Crystal record: TiV3C2N2 (I4/mmm)

This crystal was built from TiNb3C2N2 (I4/mmm; itself made from NbN by substitution) by replacing Nb by V.

Method
r2SCAN: meta-GGA DFT (our DFT code), gave the structure
HSE06: hybrid DFT (our DFT code), at the r2SCAN geometry
PBEsol: plane-wave DFT (our DFT code), relaxed for itself

Computing times, on virtual CPUs of a shared AMD EPYC server
Method | k-points | One run
r2SCAN (our DFT code) | 12×12×12 | 39 s on 1 CPU
r2SCAN (VASP) | 12×12×12 | not given
PBEsol (our DFT code) | 12×12×12 | 41 s on 1 CPU
r2SCAN-L (VASP) | 12×12×12 | not given
r2SCAN+SOC (our DFT code) | 12×12×12 | 2.1 min on 4 CPUs
HSE06 (our DFT code) | 10×10×10 | 37 s on 8 CPUs
HSE12s (our DFT code) | 10×10×10 | 49 s on 8 CPUs
RPA@r2SCAN (VASP) | n/a | not given
One run is the wall time to compute the 8-atom cell from scratch, at fixed geometry with those k-points, plus any analysis of its bands, orbitals and charges, which differs between methods. The RPA's time for a cell covers about twenty starts of its program, on the primitive cell and several k-meshes, which count as one run.

The formation energy's elemental references include diamond-cubic C. HSE06 tends to make a metal's bands too wide and its moments too large, so a GGA is often nearer to measurement. The density of states is a broadened average over interpolated bands, and can be 20% or more from the value at the Fermi level itself.

Properties
Property | Method and value
Formation energy (eV/atom) | r2SCAN gives −1.049, PBEsol gives −1.019
Volume per atom (Å³) | r2SCAN gives 8.98, PBEsol gives 8.80
Bulk modulus (GPa) | PBEsol gives 324
Density of states at E_F (states/eV per atom) | r2SCAN gives 0.60, HSE06 gives 0.47, PBEsol gives 0.59
Shear modulus (GPa) | PBEsol gives 212
Debye temperature from elasticity (K) | PBEsol gives 953

It has no band gap in r2SCAN, and the states at the Fermi level are mainly V d. It has none in HSE06 or HSE12s either. The machine-learned potential PET-MAD-S 1.6 disagrees on the shear modulus, giving 134 GPa.

Stability
At 0 K, PBEsol finds an imaginary vibration in a supercell of 512 atoms, which may only come from too few k-points. The RPA's numerical error is about 5 meV per atom in a crystal with a clear gap and 15 in one without, or at times three times that, so it doesn't resolve smaller differences. In RPA@r2SCAN (VASP), at the r2SCAN geometry, this crystal's formation energy from the elements is −0.915 eV/atom.

Structure
The crystal is tetragonal (I4/mmm). Its primitive cell in POSCAR format:
TiV3C2N2
1.0
-2.0731 2.0731 4.1805
2.0731 -2.0731 4.1805
2.0731 2.0731 -4.1805
C N Ti V
2 2 1 3
Direct
0.7517 0.7517 0
0.2483 0.2483 0
0 0.5 0.5
0.5 0 0.5
0.5 0.5 0
0 0 0
0.25 0.75 0.5
0.75 0.25 0.5